Zn2Hg2STe3 (R3m)

Zn2Hg2STe3 was built from Cd2Hg2STe3 (R3m; itself made from CdTe by substitution) by replacing Cd by Zn.

The geometry is from r2SCAN (VASP, 500 eV cutoff) under symmetry constraints. Values from PBEsol (VASP) and the machine-learned potential SevenNet-l3i5 follow a separate relaxation.

Computing times, on virtual CPUs of a shared Intel Xeon server
Method | k-points | One run
r2SCAN (VASP) | 9×9×9 | 3.5 min on 16 CPUs
PBEsol (VASP) | 9×9×9 | 2.4 min on 4 CPUs
mBEEF (VASP) | 9×9×9 | 5.4 min on 8 CPUs
HSE06 (VASP) | 5×5×5 | 38 min on 16 CPUs
SevenNet-l3i5 | n/a | under 1 s on 1 CPU
One run is the wall time to compute the 8-atom cell from scratch, at fixed geometry with those k-points, plus any analysis of its bands, orbitals and charges, which differs between methods.

The formation energy's elemental references include the S8 molecule.

The crystal is trigonal (R3m). Its primitive cell in JSON:
{"lattice_angstrom": [[4.3747, 0.0, 0.0], [-2.1873, -3.7886, 0.0], [0.0, 2.5257, -14.2549]], "species": ["S", "Zn", "Zn", "Te", "Te", "Te", "Hg", "Hg"], "fractional": [[0.0598, 0.1195, 0.1793], [0.0056, 0.0112, 0.0168], [0.4974, 0.9948, 0.4921], [0.811, 0.6219, 0.4329], [0.559, 0.1179, 0.6769], [0.3189, 0.6377, 0.9566], [0.7448, 0.4897, 0.2345], [0.2536, 0.5073, 0.7609]]}

At 0 K, SevenNet-l3i5 finds no imaginary vibration in a supercell of 32 atoms.

Formation energy (eV/atom): r2SCAN gives −0.386, PBEsol gives −0.284, SevenNet-l3i5 gives −0.321
Volume per atom (Å³): r2SCAN gives 29.53, PBEsol gives 28.82, SevenNet-l3i5 gives 30.55
Bulk modulus (GPa): SevenNet-l3i5 gives 41

It has no band gap in r2SCAN.